Relaxed structures: CoAg2Cu

A uniaxial stress strained CoAg2Cu along [0001]. Positive strain is tensile. The atoms and the rest of the lattice relaxed, so that the only stress is the imposed one.

CoAg2Cu (R3m), -1% uniaxial strain along [0001], spin-polarized, relaxed in PBE (VASP):
{"group": "R3m", "cell": {"a": 2.763, "c": 26.725}, "sites": [["Ag", "3a", 0, 0, 0.255], ["Ag", "3a", 0, 0, 0.4949], ["Co", "3a", 0, 0, 0.7447], ["Cu", "3a", 0, 0, 0.0055]]}

CoAg2Cu (R3m), -2% uniaxial strain along [0001], spin-polarized, relaxed in PBE (VASP):
{"group": "R3m", "cell": {"a": 2.77, "c": 26.455}, "sites": [["Ag", "3a", 0, 0, 0.5051], ["Ag", "3a", 0, 0, 0.745], ["Co", "3a", 0, 0, 0.2553], ["Cu", "3a", 0, 0, 0.9946]]}

CoAg2Cu (R3m), -3% uniaxial strain along [0001], spin-polarized, relaxed in PBE (VASP):
{"group": "R3m", "cell": {"a": 2.778, "c": 26.185}, "sites": [["Ag", "3a", 0, 0, 0.2549], ["Ag", "3a", 0, 0, 0.495], ["Co", "3a", 0, 0, 0.7447], ["Cu", "3a", 0, 0, 0.0054]]}

CoAg2Cu (R3m), -3% uniaxial strain along [0001], other dimensions held, spin-polarized, relaxed in PBE (VASP):
{"group": "R3m", "cell": {"a": 2.756, "c": 26.185}, "sites": [["Ag", "3a", 0, 0, 0.2549], ["Ag", "3a", 0, 0, 0.4951], ["Co", "3a", 0, 0, 0.7447], ["Cu", "3a", 0, 0, 0.0053]]}
